Relaxed structures: Y2Sc5InN8

In Y2Sc5InN8, one N atom in 24 (site 3 of 8) was replaced by C, P or S. All runs used one cell of 48 atoms, in which the atoms and the lattice relaxed.

Y2Sc5InN8 (R3m), relaxed in r2SCAN+D3(BJ):
{"group": "R3m", "cell": {"a": 3.261, "c": 63.586}, "sites": [["In", "3a", 0, 0, 0.7493], ["N", "3a", 0, 0, 0.0614], ["N", "3a", 0, 0, 0.1838], ["N", "3a", 0, 0, 0.3149], ["N", "3a", 0, 0, 0.4373], ["N", "3a", 0, 0, 0.5626], ["N", "3a", 0, 0, 0.6885], ["N", "3a", 0, 0, 0.8102], ["N", "3a", 0, 0, 0.9414], ["Sc", "3a", 0, 0, 0.0017], ["Sc", "3a", 0, 0, 0.1233], ["Sc", "3a", 0, 0, 0.3753], ["Sc", "3a", 0, 0, 0.4969], ["Sc", "3a", 0, 0, 0.6282], ["Y", "3a", 0, 0, 0.252], ["Y", "3a", 0, 0, 0.8731]]}

C substituting for N (site 3 of 8) in Y2Sc5InN8 (R3m), 1 in 24, spin-polarized, relaxed in r2SCAN:
48
Lattice="-0.0076 -5.6688 -0.0021 -4.9207 -2.841 -0.0043 -1.6542 -0.955 -21.355" pbc="T T T"
N -4.944 -8.518 -20.2
N -3.3 -5.682 -20.197
N -1.658 -2.846 -20.195
Sc -4.94 -4.74 -18.921
Sc -1.66 -4.735 -18.911
Sc -3.297 -1.904 -18.919
N -4.94 -6.628 -17.636
N -3.3 -3.79 -17.627
N -1.654 -0.959 -17.625
Y -3.329 -5.699 -16.182
Y -4.913 -2.86 -16.181
Y -1.655 -2.82 -16.179
N -4.946 -4.714 -14.69
C -1.655 -4.732 -14.688
N -3.277 -1.922 -14.688
Y -4.901 -6.606 -13.199
Y -3.31 -3.776 -13.197
Y -1.647 -0.974 -13.195
N -4.923 -2.846 -11.75
N -3.291 -5.676 -11.744
N -1.648 -2.836 -11.748
Sc -4.926 -4.732 -10.459
Sc -1.649 -4.729 -10.465
Sc -3.283 -1.895 -10.457
N -4.931 -6.623 -9.182
N -1.652 -6.617 -9.18
N -3.286 -3.786 -9.18
Sc -4.931 -8.511 -7.894
Sc -3.287 -5.674 -7.891
Sc -1.645 -2.839 -7.889
N -4.927 -4.733 -6.656
N -1.649 -4.728 -6.654
N -3.284 -1.896 -6.654
In -4.928 -6.622 -5.297
In -3.286 -3.785 -5.295
In -1.643 -0.949 -5.293
N -3.287 -5.674 -3.936
N -4.923 -2.842 -3.936
N -1.645 -2.838 -3.934
Sc -4.926 -4.732 -2.7
Sc -1.648 -4.728 -2.698
Sc -3.283 -1.896 -2.698
N -4.927 -6.621 -1.412
N -3.285 -3.785 -1.41
N -1.642 -0.948 -1.408
Sc -4.931 -8.51 -0.13
Sc -3.288 -5.675 -0.129
Sc -1.644 -2.838 -0.126

C substituting for N (site 3 of 8) in Y2Sc5InN8 (R3m), 1 in 24, spin-polarized, relaxed in PBEsol:
48
Lattice="-0.0002 -5.6361 0 -4.8812 -2.8182 0.0001 -1.6268 -0.9392 -21.193" pbc="T T T"
N -4.883 -8.454 -20.041
N -3.253 -5.636 -20.041
N -1.627 -2.819 -20.041
Sc -4.881 -4.697 -18.767
Sc -1.627 -4.697 -18.762
Sc -3.254 -1.879 -18.767
N -4.88 -6.575 -17.5
N -3.256 -3.757 -17.499
N -1.627 -0.941 -17.5
Y -3.275 -5.648 -16.048
Y -4.86 -2.83 -16.047
Y -1.627 -2.794 -16.047
N -4.881 -4.696 -14.576
C -1.627 -4.697 -14.577
N -3.254 -1.879 -14.576
Y -4.86 -6.563 -13.104
Y -3.275 -3.745 -13.104
Y -1.627 -0.963 -13.104
N -3.255 -5.637 -11.652
N -4.879 -2.819 -11.653
N -1.627 -2.816 -11.653
Sc -4.881 -4.697 -10.384
Sc -1.627 -4.696 -10.39
Sc -3.254 -1.878 -10.384
N -4.882 -6.576 -9.11
N -1.627 -6.574 -9.11
N -3.253 -3.758 -9.11
Sc -3.253 -5.636 -7.834
Sc -4.881 -2.818 -7.835
Sc -1.627 -2.818 -7.835
N -4.881 -4.697 -6.612
N -1.627 -4.696 -6.611
N -3.254 -1.878 -6.612
In -4.881 -6.575 -5.251
In -3.254 -3.757 -5.251
In -1.627 -0.939 -5.251
N -3.255 -5.636 -3.89
N -4.882 -2.818 -3.889
N -1.628 -2.818 -3.89
Sc -4.882 -4.697 -2.669
Sc -1.628 -4.697 -2.669
Sc -3.254 -1.879 -2.669
N -4.882 -6.576 -1.391
N -3.254 -3.758 -1.391
N -1.627 -0.94 -1.391
Sc -3.255 -5.637 -0.117
Sc -4.882 -2.818 -0.117
Sc -1.627 -2.819 -0.117

C substituting for N (site 3 of 8) in Y2Sc5InN8 (R3m), 1 in 24, spin-polarized, relaxed in r2SCAN+D3(BJ):
48
Lattice="-0.0075 -5.6473 -0.002 -4.9019 -2.8301 -0.0039 -1.6467 -0.9507 -21.2737" pbc="T T T"
N -3.287 -5.66 -20.122
N -4.917 -2.838 -20.123
N -1.651 -2.835 -20.121
Sc -4.92 -4.722 -18.85
Sc -1.653 -4.717 -18.84
Sc -3.284 -1.896 -18.848
N -4.921 -6.603 -17.572
N -3.287 -3.775 -17.564
N -1.647 -0.955 -17.562
Y -3.316 -5.677 -16.121
Y -4.894 -2.849 -16.12
Y -1.648 -2.809 -16.118
N -4.926 -4.695 -14.634
C -1.648 -4.713 -14.632
N -3.264 -1.914 -14.632
Y -4.881 -6.58 -13.147
Y -3.296 -3.761 -13.147
Y -1.64 -0.97 -13.145
N -3.277 -5.654 -11.695
N -4.903 -2.834 -11.702
N -1.641 -2.825 -11.7
Sc -4.906 -4.713 -10.418
Sc -1.642 -4.71 -10.424
Sc -3.269 -1.888 -10.416
N -4.911 -6.597 -9.145
N -3.273 -3.771 -9.143
N -1.637 -0.945 -9.141
Sc -4.912 -8.478 -7.862
Sc -3.274 -5.652 -7.86
Sc -1.638 -2.828 -7.858
N -4.907 -4.714 -6.629
N -1.642 -4.71 -6.627
N -3.271 -1.888 -6.627
In -4.909 -6.596 -5.276
In -3.273 -3.77 -5.274
In -1.636 -0.945 -5.272
N -3.275 -5.653 -3.921
N -4.904 -2.831 -3.92
N -1.638 -2.827 -3.919
Sc -4.907 -4.714 -2.689
Sc -1.642 -4.71 -2.687
Sc -3.271 -1.889 -2.687
N -4.909 -6.596 -1.407
N -3.272 -3.77 -1.405
N -1.636 -0.944 -1.403
Sc -4.912 -8.478 -0.13
Sc -3.276 -5.653 -0.129
Sc -1.638 -2.828 -0.126

P substituting for N (site 3 of 8) in Y2Sc5InN8 (R3m), 1 in 24, relaxed in r2SCAN:
48
Lattice="0 -5.7099 0 -4.9449 -2.8549 0 -1.6483 -0.9516 -21.4561" pbc="T T T"
N -3.302 -5.713 -20.331
N -4.939 -2.858 -20.331
N -1.648 -2.848 -20.331
Sc -4.945 -4.758 -19.07
Sc -3.297 -1.903 -19.07
Sc -1.648 -4.758 -19.019
N -4.958 -6.669 -17.772
N -1.648 -6.646 -17.772
N -3.283 -3.814 -17.772
Y -3.398 -5.768 -16.324
Y -4.844 -2.913 -16.324
Y -1.648 -2.738 -16.324
N -4.945 -4.758 -14.755
P -1.648 -4.758 -14.755
N -3.297 -1.903 -14.755
Y -4.843 -6.603 -13.188
Y -3.398 -3.748 -13.187
Y -1.648 -1.069 -13.187
N -4.958 -8.557 -11.739
N -3.283 -5.702 -11.739
N -1.648 -2.87 -11.739
Sc -1.648 -4.758 -10.492
Sc -4.945 -4.758 -10.441
Sc -3.297 -1.903 -10.441
N -4.939 -6.658 -9.179
N -3.302 -3.803 -9.179
N -1.648 -0.958 -9.179
Sc -4.948 -8.563 -7.894
Sc -3.294 -5.708 -7.894
Sc -1.648 -2.858 -7.894
N -4.945 -4.758 -6.661
N -1.648 -4.758 -6.665
N -3.297 -1.903 -6.661
In -4.944 -6.661 -5.306
In -3.297 -3.806 -5.307
In -1.648 -0.953 -5.307
N -4.945 -8.564 -3.951
N -3.296 -5.71 -3.951
N -1.648 -2.856 -3.951
Sc -4.945 -4.756 -2.719
Sc -1.65 -4.759 -2.72
Sc -3.295 -1.904 -2.719
N -4.945 -6.661 -1.43
N -3.297 -3.806 -1.437
N -1.648 -0.952 -1.437
Sc -4.945 -8.561 -0.155
Sc -3.3 -5.712 -0.155
Sc -1.645 -2.857 -0.155

P substituting for N (site 3 of 8) in Y2Sc5InN8 (R3m), 1 in 24, relaxed in PBEsol:
48
Lattice="0.0001 -5.6688 0.0004 -4.9092 -2.8344 0.0007 -1.6341 -0.9434 -21.3094" pbc="T T T"
N -3.274 -5.669 -20.191
N -4.901 -2.835 -20.19
N -1.633 -2.827 -20.191
Sc -4.908 -4.724 -18.939
Sc -1.636 -4.724 -18.897
Sc -3.272 -1.889 -18.939
N -4.92 -6.62 -17.653
N -1.633 -6.595 -17.652
N -3.255 -3.786 -17.652
Y -3.371 -5.725 -16.219
Y -4.809 -2.891 -16.219
Y -1.635 -2.72 -16.219
N -4.908 -4.724 -14.654
P -1.635 -4.723 -14.655
N -3.272 -1.888 -14.655
Y -4.807 -6.555 -13.094
Y -3.369 -3.72 -13.093
Y -1.634 -1.058 -13.094
N -4.924 -8.495 -11.657
N -3.259 -5.661 -11.656
N -1.637 -2.851 -11.658
Sc -4.906 -4.723 -10.372
Sc -1.634 -4.722 -10.415
Sc -3.27 -1.888 -10.372
N -4.905 -6.611 -9.118
N -3.278 -3.777 -9.119
N -1.637 -0.951 -9.119
Sc -4.909 -8.5 -7.842
Sc -3.268 -5.666 -7.842
Sc -1.634 -2.836 -7.843
N -4.91 -4.724 -6.626
N -1.637 -4.724 -6.63
N -3.273 -1.89 -6.626
In -4.908 -6.613 -5.268
In -3.273 -3.778 -5.269
In -1.636 -0.945 -5.269
N -4.908 -8.502 -3.911
N -3.271 -5.668 -3.912
N -1.635 -2.834 -3.912
Sc -4.91 -4.723 -2.694
Sc -1.639 -4.725 -2.695
Sc -3.272 -1.891 -2.694
N -4.908 -6.613 -1.416
N -3.272 -3.778 -1.422
N -1.635 -0.944 -1.422
Sc -3.277 -5.671 -0.15
Sc -1.635 -2.837 -0.15
Sc -4.911 -8.501 -0.15

P substituting for N (site 3 of 8) in Y2Sc5InN8 (R3m), 1 in 24, relaxed in r2SCAN+D3(BJ):
48
Lattice="0 -5.6873 0 -4.9253 -2.8436 0 -1.6416 -0.9478 -21.3737" pbc="T T T"
N -3.289 -5.69 -20.255
N -4.92 -2.847 -20.255
N -1.642 -2.837 -20.255
Sc -4.925 -4.739 -18.999
Sc -1.642 -4.739 -18.95
Sc -3.284 -1.896 -18.999
N -4.939 -6.643 -17.707
N -1.642 -6.619 -17.707
N -3.27 -3.799 -17.707
Y -3.384 -5.746 -16.263
Y -4.824 -2.902 -16.263
Y -1.642 -2.727 -16.263
N -4.925 -4.739 -14.699
P -1.642 -4.739 -14.699
N -3.283 -1.896 -14.699
Y -4.824 -6.577 -13.135
Y -3.384 -3.733 -13.135
Y -1.642 -1.064 -13.135
N -4.939 -8.523 -11.691
N -3.27 -5.679 -11.691
N -1.642 -2.859 -11.691
Sc -4.925 -4.739 -10.398
Sc -1.642 -4.739 -10.447
Sc -3.283 -1.896 -10.399
N -4.92 -6.632 -9.142
N -3.289 -3.788 -9.142
N -1.642 -0.954 -9.142
Sc -4.928 -8.529 -7.862
Sc -3.281 -5.686 -7.862
Sc -1.642 -2.847 -7.862
N -4.925 -4.739 -6.634
N -1.642 -4.739 -6.638
N -3.284 -1.896 -6.634
In -4.924 -6.635 -5.285
In -3.284 -3.791 -5.286
In -1.642 -0.949 -5.286
N -4.926 -8.53 -3.936
N -3.283 -5.687 -3.936
N -1.641 -2.844 -3.936
Sc -4.925 -4.737 -2.709
Sc -1.644 -4.741 -2.709
Sc -3.282 -1.897 -2.709
N -4.925 -6.635 -1.426
N -3.284 -3.791 -1.431
N -1.642 -0.948 -1.431
Sc -4.925 -8.527 -0.156
Sc -3.287 -5.689 -0.156
Sc -1.639 -2.846 -0.156

S substituting for N (site 3 of 8) in Y2Sc5InN8 (R3m), 1 in 24, relaxed in r2SCAN:
48
Lattice="-0.0004 -5.7008 -0.0007 -4.9376 -2.8507 -0.0014 -1.6503 -0.9528 -21.4281" pbc="T T T"
N -3.306 -5.709 -20.288
N -4.935 -2.857 -20.289
N -1.65 -2.845 -20.288
Sc -4.941 -4.752 -19.047
Sc -1.649 -4.752 -18.99
Sc -3.294 -1.903 -19.046
N -4.966 -6.668 -17.717
N -1.651 -6.627 -17.72
N -3.273 -3.817 -17.72
Y -3.397 -5.761 -16.316
Y -4.837 -2.912 -16.316
Y -1.649 -2.733 -16.316
N -3.296 -7.601 -14.736
N -4.94 -4.754 -14.736
S -1.649 -4.753 -14.737
Y -4.839 -6.594 -13.164
Y -3.4 -3.743 -13.162
Y -1.649 -1.073 -13.162
N -4.962 -8.539 -11.754
N -3.27 -5.689 -11.758
N -1.647 -2.877 -11.753
Sc -1.651 -4.753 -10.485
Sc -4.943 -4.753 -10.43
Sc -3.296 -1.904 -10.429
N -4.93 -6.647 -9.187
N -3.301 -3.797 -9.185
N -1.647 -0.96 -9.185
Sc -4.945 -8.553 -7.89
Sc -3.293 -5.702 -7.89
Sc -1.65 -2.856 -7.889
N -4.938 -4.751 -6.662
N -1.647 -4.751 -6.669
N -3.292 -1.901 -6.661
In -4.938 -6.651 -5.3
In -3.294 -3.801 -5.3
In -1.647 -0.952 -5.299
N -4.94 -8.551 -3.951
N -3.293 -5.701 -3.949
N -1.647 -2.852 -3.949
Sc -1.647 -4.751 -2.709
Sc -4.936 -4.747 -2.71
Sc -3.288 -1.901 -2.709
N -4.939 -6.652 -1.423
N -3.293 -3.801 -1.431
N -1.647 -0.951 -1.431
Sc -4.936 -8.547 -0.15
Sc -3.294 -5.702 -0.148
Sc -1.641 -2.851 -0.148

S substituting for N (site 3 of 8) in Y2Sc5InN8 (R3m), 1 in 24, relaxed in PBEsol:
48
Lattice="-0.0001 -5.6633 -0.0011 -4.9048 -2.8318 -0.0023 -1.6423 -0.9482 -21.2757" pbc="T T T"
N -3.286 -5.672 -20.139
N -4.906 -2.839 -20.141
N -1.642 -2.829 -20.14
Sc -4.911 -4.722 -18.913
Sc -1.641 -4.723 -18.864
Sc -3.275 -1.892 -18.912
N -4.936 -6.625 -17.591
N -1.641 -6.583 -17.594
N -3.252 -3.793 -17.594
Y -3.372 -5.722 -16.204
Y -4.812 -2.892 -16.204
Y -1.641 -2.721 -16.203
N -3.277 -7.551 -14.634
N -4.909 -4.726 -14.634
S -1.64 -4.723 -14.634
Y -4.812 -6.554 -13.07
Y -3.373 -3.721 -13.067
Y -1.639 -1.061 -13.066
N -4.931 -8.484 -11.673
N -3.249 -5.651 -11.676
N -1.638 -2.86 -11.671
Sc -4.911 -4.722 -10.359
Sc -1.641 -4.723 -10.406
Sc -3.275 -1.892 -10.358
N -4.898 -6.603 -9.128
N -3.279 -3.773 -9.125
N -1.637 -0.953 -9.124
Sc -4.913 -8.498 -7.838
Sc -3.274 -5.665 -7.839
Sc -1.642 -2.837 -7.836
N -4.906 -4.72 -6.627
N -1.636 -4.72 -6.633
N -3.271 -1.888 -6.626
In -4.906 -6.608 -5.263
In -3.272 -3.776 -5.262
In -1.637 -0.946 -5.261
N -4.908 -8.495 -3.912
N -3.272 -5.664 -3.91
N -1.637 -2.834 -3.909
Sc -4.903 -4.716 -2.687
Sc -1.635 -4.719 -2.686
Sc -3.265 -1.888 -2.686
N -4.907 -6.609 -1.409
N -3.271 -3.777 -1.416
N -1.637 -0.945 -1.415
Sc -4.903 -8.491 -0.149
Sc -3.271 -5.664 -0.147
Sc -1.631 -2.832 -0.147

S substituting for N (site 3 of 8) in Y2Sc5InN8 (R3m), 1 in 24, relaxed in r2SCAN+D3(BJ):
48
Lattice="-0.0005 -5.6783 -0.0006 -4.9183 -2.8396 -0.0012 -1.6435 -0.9489 -21.346" pbc="T T T"
N -3.291 -5.686 -20.212
N -4.916 -2.846 -20.213
N -1.644 -2.834 -20.212
Sc -4.921 -4.733 -18.975
Sc -3.281 -1.895 -18.975
Sc -1.642 -4.734 -18.922
N -4.946 -6.641 -17.653
N -1.644 -6.6 -17.655
N -3.259 -3.802 -17.655
Y -3.383 -5.739 -16.255
Y -4.818 -2.9 -16.255
Y -1.642 -2.722 -16.254
N -3.283 -7.572 -14.68
N -4.921 -4.735 -14.68
S -1.643 -4.734 -14.681
Y -4.82 -6.568 -13.112
Y -3.385 -3.728 -13.11
Y -1.643 -1.068 -13.11
N -4.943 -8.506 -11.706
N -3.257 -5.666 -11.708
N -1.641 -2.866 -11.705
Sc -4.923 -4.734 -10.388
Sc -1.644 -4.734 -10.441
Sc -3.283 -1.896 -10.388
N -4.911 -6.621 -9.15
N -3.287 -3.782 -9.148
N -1.641 -0.955 -9.148
Sc -4.925 -8.519 -7.858
Sc -3.28 -5.679 -7.858
Sc -1.644 -2.844 -7.857
N -4.919 -4.733 -6.635
N -1.641 -4.733 -6.641
N -3.279 -1.893 -6.634
In -4.919 -6.625 -5.279
In -3.281 -3.786 -5.279
In -1.64 -0.948 -5.278
N -4.921 -8.518 -3.935
N -3.28 -5.679 -3.934
N -1.64 -2.841 -3.934
Sc -4.917 -4.729 -2.7
Sc -1.64 -4.732 -2.699
Sc -3.275 -1.894 -2.699
N -4.92 -6.626 -1.418
N -3.28 -3.786 -1.426
N -1.641 -0.947 -1.425
Sc -4.917 -8.514 -0.15
Sc -3.281 -5.679 -0.15
Sc -1.635 -2.84 -0.149
